SnAl2GeP4 (Fmm2)

This crystal was built from SnIn2GeP4 (Fmm2) by replacing In by Al.

We optimised the atoms and lattice with plane-wave r2SCAN in VASP, keeping the symmetry. For comparison we relaxed it with PBEsol (VASP) and rMS-RPBEl (VASP).

Computing times, on virtual CPUs of a shared Intel Xeon server
Method | k-points | One run
r2SCAN (VASP) | 7×7×7 | 4.5 min on 2 CPUs
PBEsol (VASP) | 7×7×7 | 3.1 min on 1 CPU
LAK (VASP) | 7×7×7 | 14 min on 1 CPU
rMS-RPBEl (VASP) | 7×7×7 | 4.2 min on 2 CPUs
HSE06 (VASP) | 6×6×6 | 17 min on 16 CPUs
One run is the wall time to compute the 8-atom cell from scratch, at fixed geometry with those k-points, plus any analysis of its bands, orbitals and charges, which differs between methods. HSE06 (VASP) takes its exact exchange from every second k-point along each axis.

The formation energy's elemental references include orthorhombic P. rMS-RPBEl is a regularised meta-GGA “made simple”, meant for molecules on metals. The density of states is a broadened average over interpolated bands, and can be 20% or more from the value at the Fermi level itself.

data_SnAl2GeP4
_symmetry_space_group_name_H-M 'Fmm2'
_symmetry_Int_Tables_number 42
_cell_length_a 7.713
_cell_length_b 9.126
_cell_length_c 9.669
_cell_angle_alpha 90
_cell_angle_beta 90
_cell_angle_gamma 90
loop_
_atom_site_label
_atom_site_fract_x
_atom_site_fract_y
_atom_site_fract_z
P1 0 0.2716 0.1398
P2 0.2597 0 0.3958
Ge1 0 0 0.7469
Al1 0.25 0.25 0.4994
Sn1 0 0 0.2223

Method | Formation energy (eV/atom) | Volume per atom (Å³) | Density of states at E_F (states/eV per atom)
r2SCAN | −0.221 | 21.27 | 0.14
PBEsol | −0.173 | 20.69 | 0.15
rMS-RPBEl | −0.174 | 21.49 | 0.12

It has no band gap in r2SCAN. It has none in HSE06 either. The machine-learned potential SevenNet-l3i5 has no result, as it relaxes the parent to another structure.